Relaxed structures from a DFT study of interstitial Na in AlAs (F-43m)

They can include metastable forms and reference structures, such as a clean host or a free molecule. Learned potentials proposed many of the starting structures, and made any amorphous part.

A periodic cell (Al27As27Na, charge +1), relaxed in r2SCAN:
55
Lattice="-8.5181 0 8.5181 0 8.5181 8.5181 -8.5181 8.5181 0" pbc="T T T"
Al -0.029 2.829 2.833
Al -2.866 5.678 2.842
Al -5.712 8.51 2.833
As -4.285 4.264 4.261
As -7.122 7.097 4.261
As -9.967 9.944 4.261
Al -8.541 8.522 5.649
Al -2.866 2.843 5.678
Al -5.703 5.678 5.68
Al -0.028 5.686 5.688
Al -2.854 8.511 5.689
Al -11.277 5.782 5.79
Al -5.799 11.259 5.778
As -7.12 4.259 7.098
As -4.283 7.096 7.098
As -12.802 9.944 7.094
As -7.167 9.894 7.147
As -9.965 12.78 7.095
As -9.906 7.155 7.156
Al -5.71 2.829 8.515
Al -8.542 5.641 8.519
Al -2.854 5.685 8.515
Al -11.414 8.521 8.519
Al -5.67 8.52 8.518
Al -0.024 8.513 8.524
Al -2.854 11.345 8.526
Al -8.544 11.386 8.519
Al -5.712 14.203 8.526
As -9.965 4.261 9.942
As -12.801 7.098 9.94
As -7.181 7.157 9.881
As -15.642 9.937 9.938
As -9.917 9.893 9.893
As -4.285 9.943 9.944
As -12.803 12.78 9.928
As -7.119 12.776 9.942
As -9.962 15.616 9.942
Al -5.808 5.788 11.253
Al -11.283 11.26 11.263
Al -8.544 8.521 11.392
Al -2.855 8.523 11.35
Al -5.702 11.359 11.363
Al -8.535 14.201 11.351
As -9.964 7.097 12.778
As -12.801 9.926 12.778
As -7.12 9.942 12.781
As -15.653 12.779 12.775
Na -12.802 12.785 12.779
As -9.948 12.779 12.783
As -12.798 15.633 12.78
Al -5.712 8.521 14.208
Al -8.538 11.345 14.209
As -9.959 9.934 15.622
As -12.799 12.777 15.635
As -15.643 15.619 15.621

A periodic cell (Al27As27Na, charge +1), relaxed in r2SCAN:
55
Lattice="-8.5181 0 8.5181 0 8.5181 8.5181 -8.5181 8.5181 0" pbc="T T T"
Al -0.059 0.054 0.061
Al -2.806 2.796 0.073
Al -5.688 5.697 0.099
Al -2.819 0.051 2.82
Al -0.068 2.799 2.812
Al -5.695 2.865 2.867
Al -8.529 5.698 2.865
Al -2.867 5.689 2.867
Al -5.703 8.527 2.869
As -4.28 4.278 4.284
As -7.117 7.111 4.283
As -9.96 9.948 4.294
Al -5.693 0.109 5.699
Al -8.534 2.866 5.704
Al -2.862 2.864 5.696
Al -11.293 5.698 5.703
Al -5.7 5.694 5.699
Al -0.102 5.696 5.681
Al -8.529 8.527 5.697
Al -2.869 8.528 5.702
Al -5.698 11.29 5.699
As -7.119 4.28 7.118
As -9.943 7.133 7.135
As -4.283 7.112 7.115
As -7.131 9.94 7.132
As -12.779 9.974 7.136
As -9.969 12.787 7.127
Al -5.704 2.866 8.532
Al -8.535 5.691 8.533
Al -2.864 5.702 8.529
Al -11.371 8.544 8.546
Al -5.694 8.528 8.53
Al -8.538 11.379 8.538
As -7.14 7.136 9.939
As -12.787 12.787 9.941
As -9.957 4.286 9.961
As -12.779 7.132 9.975
As -4.295 9.949 9.964
As -15.621 9.95 9.955
As -9.958 9.97 9.958
As -7.125 12.786 9.97
As -9.956 15.619 9.958
Al -5.707 5.704 11.287
Al -8.547 8.547 11.373
Al -11.38 11.379 11.376
As -15.694 12.733 12.727
As -9.975 7.133 12.78
As -12.787 9.941 12.784
As -7.135 9.975 12.782
As -9.944 12.786 12.786
As -12.744 15.681 12.75
Na -14.219 14.199 14.212
As -9.954 9.948 15.62
As -12.725 12.726 15.704
As -15.683 15.688 15.684

A periodic cell (Al64As64Na, charge +1), relaxed in r2SCAN:
129
Lattice="-11.3574 0 11.3574 0 11.3574 11.3574 -11.3574 11.3574 0" pbc="T T T"
Al -0.003 -0.001 0.005
Al -2.834 2.83 0.005
Al -5.668 5.666 0.008
Al -8.526 8.524 0.008
Al -5.671 2.836 2.841
Al -8.515 5.678 2.842
Al -2.839 5.667 2.841
Al -11.356 8.521 2.841
Al -5.68 8.513 2.843
Al -14.193 11.356 2.837
Al -8.525 11.353 2.841
Al -11.361 14.188 2.836
As -4.261 4.259 4.262
As -7.098 7.096 4.26
As -9.935 9.932 4.262
As -12.777 12.774 4.259
Al -5.669 0.005 5.67
Al -8.517 2.84 5.681
Al -2.839 2.836 5.672
Al -11.355 5.677 5.682
Al -5.68 5.677 5.681
Al -0.007 5.667 5.669
Al -14.188 8.523 5.67
Al -8.516 8.513 5.681
Al -2.842 8.513 5.681
Al -11.356 11.353 5.672
Al -5.681 11.353 5.682
Al -8.527 14.187 5.67
As -7.098 4.258 7.099
As -9.937 7.096 7.099
As -4.259 7.097 7.098
As -12.774 9.935 7.097
As -7.098 9.935 7.099
As -15.617 12.779 7.097
As -9.936 12.772 7.096
As -12.78 15.616 7.096
Al -8.526 0.004 8.527
Al -11.357 2.836 8.526
Al -5.68 2.84 8.517
Al -14.19 5.667 8.529
Al -8.516 5.677 8.517
Al -2.841 5.678 8.516
Al -11.354 8.513 8.517
Al -5.68 8.513 8.517
Al -0.006 8.524 8.526
Al -14.171 11.38 8.501
Al -8.515 11.353 8.516
Al -2.84 11.353 8.526
Al -11.38 14.171 8.5
Al -5.669 14.187 8.527
Al -16.92 8.631 8.636
Al -8.63 16.921 8.631
As -9.935 4.259 9.936
As -12.773 7.094 9.938
As -7.098 7.097 9.937
As -9.932 9.931 9.932
As -4.261 9.933 9.935
As -18.458 12.779 9.937
As -12.776 12.777 9.946
As -7.095 12.772 9.937
As -15.621 15.621 9.933
As -12.779 18.457 9.935
As -15.543 10.008 10.012
As -10.006 15.545 10.007
Al -11.348 11.348 11.349
Al -8.524 2.836 11.357
Al -11.356 5.668 11.358
Al -5.681 5.678 11.355
Al -14.171 8.496 11.383
Al -8.516 8.513 11.355
Al -2.839 8.521 11.357
Al -17.054 11.38 11.383
Al -5.671 11.353 11.357
Al -14.204 14.203 11.351
Al -8.498 14.171 11.381
Al -11.38 17.052 11.381
As -12.776 4.255 12.778
As -15.617 7.094 12.781
As -9.937 7.094 12.774
As -18.457 9.935 12.781
As -12.777 9.947 12.777
As -7.096 9.935 12.774
As -21.295 12.775 12.777
As -15.608 12.777 12.778
As -9.945 12.777 12.776
As -4.258 12.774 12.778
As -18.458 15.616 12.774
As -12.777 15.61 12.777
As -7.095 15.615 12.781
As -15.618 18.457 12.774
As -9.936 18.456 12.781
As -12.777 21.293 12.778
Al -8.527 5.667 14.19
Al -11.383 8.497 14.171
Al -5.67 8.524 14.19
Al -14.205 11.348 14.206
Al -8.5 11.38 14.171
Al -17.055 14.171 14.174
Al -11.35 14.203 14.204
Al -14.174 17.052 14.174
As -10.012 10.009 15.542
As -15.548 15.545 15.548
As -12.78 7.095 15.617
As -15.622 9.932 15.622
As -18.458 12.772 15.618
As -12.778 12.777 15.609
As -7.097 12.78 15.618
As -21.298 15.612 15.614
As -9.933 15.621 15.621
As -18.457 18.455 15.609
As -12.773 18.456 15.618
As -15.614 21.295 15.615
Al -8.634 8.633 16.92
Al -16.923 16.921 16.925
Al -11.382 11.38 17.054
Al -14.173 14.171 17.056
As -12.78 9.935 18.458
As -15.617 12.772 18.459
As -9.936 12.779 18.458
As -18.456 15.607 18.456
As -12.774 15.616 18.46
As -21.303 18.454 18.454
Na -18.456 18.459 18.456
As -15.608 18.455 18.458
As -18.454 21.302 18.456
As -12.776 12.774 21.296
As -15.612 15.61 21.3
As -18.454 18.454 21.305
As -21.297 21.296 21.298

A periodic cell (Al27As27Na, charge +1), relaxed in HSE06:
55
Lattice="-8.5181 0 8.5181 0 8.5181 8.5181 -8.5181 8.5181 0" pbc="T T T"
Al -0.021 2.831 2.834
Al -2.867 5.676 2.844
Al -5.709 8.518 2.835
As -4.284 4.263 4.259
As -7.115 7.093 4.253
As -9.97 9.95 4.253
Al -8.542 8.519 5.634
Al -2.868 2.844 5.676
Al -5.699 5.676 5.677
Al -0.024 5.683 5.687
Al -2.856 8.516 5.689
Al -11.269 5.79 5.793
Al -5.806 11.252 5.785
As -7.115 4.254 7.093
As -4.277 7.093 7.094
As -12.808 9.949 7.093
As -9.97 12.786 7.092
As -9.892 7.17 7.17
As -7.185 9.878 7.16
Al -5.711 2.83 8.522
Al -8.543 5.63 8.521
Al -2.857 5.684 8.521
Al -11.427 8.519 8.522
Al -5.658 8.521 8.518
Al -0.023 8.513 8.519
Al -2.856 11.348 8.521
Al -8.541 11.4 8.52
Al -5.708 14.199 8.52
As -9.97 4.253 9.949
As -12.81 7.093 9.947
As -7.194 7.172 9.867
As -15.643 9.936 9.938
As -9.901 9.88 9.877
As -12.805 12.779 9.935
As -7.117 12.789 9.95
As -9.96 15.619 9.938
As -4.274 9.945 9.95
Al -5.817 5.792 11.244
Al -11.278 11.252 11.255
Al -8.545 8.52 11.404
Al -2.856 8.514 11.356
Al -5.7 11.361 11.362
Al -8.546 14.202 11.357
As -9.969 7.093 12.786
As -12.8 9.936 12.781
As -7.114 9.947 12.785
As -15.643 12.781 12.776
Na -12.802 12.785 12.777
As -9.959 12.775 12.785
As -12.804 15.622 12.78
Al -5.71 8.517 14.207
Al -8.542 11.346 14.209
As -9.961 9.936 15.622
As -12.796 12.778 15.621
As -15.64 15.616 15.619

A periodic cell (Al27As27Na, net moment 1 μB), relaxed in HSE06:
55
Lattice="-8.5181 0 8.5181 0 8.5181 8.5181 -8.5181 8.5181 0" pbc="T T T"
Al -0.025 2.827 2.837
Al -2.86 5.676 2.845
Al -5.715 8.513 2.836
As -4.285 4.263 4.261
As -7.119 7.098 4.255
As -9.965 9.947 4.265
Al -8.537 8.515 5.646
Al -2.86 2.841 5.682
Al -5.707 5.677 5.678
Al -0.026 5.681 5.689
Al -2.851 8.513 5.687
Al -11.265 5.774 5.791
Al -5.814 11.254 5.775
As -7.12 4.26 7.093
As -4.278 7.095 7.097
As -12.802 9.943 7.096
As -7.175 9.894 7.149
As -9.964 12.784 7.098
As -9.905 7.163 7.162
Al -5.713 2.83 8.517
Al -8.542 5.639 8.52
Al -2.847 5.679 8.52
Al -11.41 8.517 8.527
Al -5.673 8.516 8.512
Al -0.025 8.514 8.522
Al -2.852 11.347 8.525
Al -8.543 11.386 8.52
Al -5.719 14.198 8.52
As -9.964 4.262 9.947
As -12.806 7.097 9.943
As -7.182 7.166 9.876
As -15.641 9.941 9.936
As -9.91 9.894 9.891
As -4.284 9.942 9.944
As -12.799 12.78 9.93
As -7.12 12.783 9.939
As -9.96 15.624 9.941
Al -5.819 5.778 11.249
Al -11.268 11.254 11.267
Al -8.549 8.515 11.395
Al -2.849 8.519 11.356
Al -5.708 11.358 11.358
Al -8.54 14.198 11.35
As -9.966 7.099 12.785
As -12.802 9.934 12.78
As -7.12 9.946 12.776
As -15.653 12.787 12.773
Na -12.802 12.783 12.779
As -9.947 12.787 12.784
As -12.8 15.629 12.779
Al -5.716 8.517 14.203
Al -8.542 11.344 14.205
As -9.961 9.941 15.623
As -12.804 12.778 15.631
As -15.644 15.625 15.618

A periodic cell (Al27As27Na, charge +1), relaxed in DD-RSH-CAM:
55
Lattice="-8.5181 0 8.5181 0 8.5181 8.5181 -8.5181 8.5181 0" pbc="T T T"
Al -0.021 2.832 2.835
Al -2.867 5.676 2.844
Al -5.709 8.519 2.836
As -4.284 4.263 4.259
As -7.115 7.093 4.253
As -9.97 9.95 4.252
Al -8.542 8.519 5.634
Al -2.868 2.844 5.676
Al -5.699 5.675 5.677
Al -0.023 5.682 5.687
Al -2.856 8.516 5.689
Al -11.27 5.789 5.792
Al -5.805 11.253 5.784
As -7.114 4.254 7.093
As -4.277 7.093 7.094
As -12.809 9.95 7.093
As -9.971 12.787 7.092
As -9.892 7.17 7.17
As -7.185 9.878 7.16
Al -5.711 2.83 8.522
Al -8.543 5.629 8.521
Al -2.857 5.683 8.521
Al -11.427 8.519 8.522
Al -5.657 8.521 8.518
Al -0.023 8.513 8.519
Al -2.857 11.348 8.521
Al -8.541 11.4 8.52
Al -5.708 14.198 8.519
As -9.97 4.253 9.949
As -12.811 7.093 9.947
As -7.194 7.172 9.867
As -15.643 9.936 9.938
As -9.901 9.88 9.877
As -12.805 12.779 9.936
As -9.96 15.619 9.938
As -4.274 9.946 9.951
As -7.117 12.789 9.95
Al -5.816 5.791 11.245
Al -11.279 11.253 11.256
Al -8.545 8.52 11.404
Al -2.856 8.513 11.356
Al -5.7 11.361 11.362
Al -8.547 14.201 11.357
As -9.969 7.092 12.786
As -12.8 9.937 12.781
As -7.114 9.948 12.786
As -15.642 12.781 12.776
Na -12.802 12.785 12.777
As -9.96 12.775 12.785
As -12.804 15.621 12.78
Al -5.71 8.517 14.207
Al -8.542 11.346 14.208
As -9.961 9.936 15.622
As -12.795 12.779 15.62
As -15.64 15.616 15.619

A periodic cell (Al27As27Na, net moment 1 μB), relaxed in DD-RSH-CAM:
55
Lattice="-8.5181 0 8.5181 0 8.5181 8.5181 -8.5181 8.5181 0" pbc="T T T"
Al -0.025 2.827 2.836
Al -2.861 5.676 2.844
Al -5.713 8.513 2.836
As -4.285 4.263 4.261
As -7.119 7.099 4.255
As -9.966 9.947 4.264
Al -8.537 8.515 5.647
Al -2.861 2.841 5.682
Al -5.706 5.676 5.679
Al -0.026 5.68 5.688
Al -2.853 8.513 5.687
Al -11.268 5.773 5.79
Al -5.811 11.254 5.775
As -7.12 4.26 7.093
As -4.278 7.096 7.097
As -12.802 9.944 7.096
As -7.174 9.895 7.149
As -9.965 12.785 7.098
As -9.905 7.163 7.162
Al -5.712 2.829 8.518
Al -8.542 5.638 8.52
Al -2.849 5.679 8.52
Al -11.412 8.516 8.527
Al -5.671 8.515 8.512
Al -0.025 8.514 8.522
Al -2.853 11.346 8.525
Al -8.543 11.385 8.52
Al -5.717 14.198 8.52
As -9.965 4.262 9.946
As -12.806 7.097 9.944
As -7.182 7.166 9.876
As -15.641 9.942 9.936
As -9.911 9.894 9.891
As -4.284 9.943 9.944
As -12.8 12.781 9.93
As -7.12 12.784 9.939
As -9.96 15.623 9.941
Al -5.817 5.777 11.249
Al -11.272 11.255 11.267
Al -8.549 8.515 11.395
Al -2.851 8.518 11.355
Al -5.707 11.357 11.358
Al -8.54 14.198 11.351
As -9.966 7.099 12.785
As -12.802 9.935 12.78
As -7.119 9.946 12.777
As -15.652 12.787 12.773
Na -12.802 12.783 12.778
As -9.949 12.787 12.784
As -12.8 15.628 12.779
Al -5.715 8.516 14.204
Al -8.542 11.344 14.205
As -9.961 9.941 15.622
As -12.803 12.78 15.63
As -15.644 15.625 15.618
